Relaxed structures: InGaSeTe

In InGaSeTe, a fraction x of the Ga atoms was replaced by Al. Every composition used one cell of 8 atoms with 2 of these sites, and the atoms and the lattice relaxed.

InGaSeTe (Pm), relaxed in r2SCAN+D4 (VASP):
{"group": "Pm", "cell": {"a": 7.025, "b": 4.035, "c": 8.812, "beta": 105.17}, "sites": [["Ga", "1a", 0.1044, 0, 0.3294], ["Ga", "1b", 0.4977, 0.5, 0.9941], ["In", "1a", 0.0077, 0, 0.021], ["In", "1b", 0.6035, 0.5, 0.3001], ["Se", "1a", 0.6163, 0, 0.8724], ["Se", "1b", 0.1362, 0.5, 0.8734], ["Te", "1a", 0.8306, 0, 0.4819], ["Te", "1b", 0.3191, 0.5, 0.4738]]}

InGaSeTe (Pm), relaxed in LDA (CP2K):
{"group": "Pm", "cell": {"a": 6.959, "b": 4.002, "c": 8.572, "beta": 105.56}, "sites": [["Ga", "1a", 0.1063, 0, 0.3318], ["Ga", "1b", 0.4963, 0.5, 0.9917], ["In", "1a", 0.0062, 0, 0.0179], ["In", "1b", 0.6045, 0.5, 0.3033], ["Se", "1a", 0.6133, 0, 0.8651], ["Se", "1b", 0.1325, 0.5, 0.8654], ["Te", "1a", 0.8337, 0, 0.4892], ["Te", "1b", 0.3226, 0.5, 0.4818]]}

In2AlGaSe2Te2 (Pm), relaxed in r2SCAN+D4 (VASP):
{"group": "Pm", "cell": {"a": 7.013, "b": 4.034, "c": 8.902, "beta": 105.33}, "sites": [["Al", "1a", 0.1089, 0, 0.3359], ["Ga", "1b", 0.4919, 0.5, 0.991], ["In", "1a", 0.0092, 0, 0.0242], ["In", "1b", 0.6041, 0.5, 0.2949], ["Se", "1a", 0.6148, 0, 0.8741], ["Se", "1b", 0.1314, 0.5, 0.8717], ["Te", "1a", 0.83, 0, 0.4796], ["Te", "1b", 0.3252, 0.5, 0.4748]]}

In2AlGaSe2Te2 (Pm), relaxed in LDA (CP2K):
{"group": "Pm", "cell": {"a": 6.937, "b": 3.995, "c": 8.637, "beta": 105.47}, "sites": [["Al", "1a", 0.1079, 0, 0.3385], ["Ga", "1b", 0.4937, 0.5, 0.9882], ["In", "1a", 0.0086, 0, 0.0209], ["In", "1b", 0.6041, 0.5, 0.2981], ["Se", "1a", 0.614, 0, 0.8655], ["Se", "1b", 0.1303, 0.5, 0.8639], ["Te", "1a", 0.8306, 0, 0.4884], ["Te", "1b", 0.3261, 0.5, 0.4826]]}

InAlSeTe (Pm), relaxed in r2SCAN+D4 (VASP):
{"group": "Pm", "cell": {"a": 7.004, "b": 4.025, "c": 8.955, "beta": 105.08}, "sites": [["Al", "1a", 0.1071, 0, 0.3413], ["Al", "1b", 0.4891, 0.5, 0.9811], ["In", "1a", 0.0149, 0, 0.0313], ["In", "1b", 0.6035, 0.5, 0.2886], ["Se", "1a", 0.6173, 0, 0.8765], ["Se", "1b", 0.1325, 0.5, 0.8747], ["Te", "1a", 0.8246, 0, 0.4793], ["Te", "1b", 0.3263, 0.5, 0.4734]]}

InAlSeTe (Pm), relaxed in LDA (CP2K):
{"group": "Pm", "cell": {"a": 6.921, "b": 3.985, "c": 8.703, "beta": 105.33}, "sites": [["Al", "1a", 0.1076, 0, 0.3437], ["Al", "1b", 0.4891, 0.5, 0.9791], ["In", "1a", 0.013, 0, 0.028], ["In", "1b", 0.6051, 0.5, 0.2922], ["Se", "1a", 0.6157, 0, 0.8675], ["Se", "1b", 0.1288, 0.5, 0.8664], ["Te", "1a", 0.8272, 0, 0.4881], ["Te", "1b", 0.3289, 0.5, 0.4811]]}
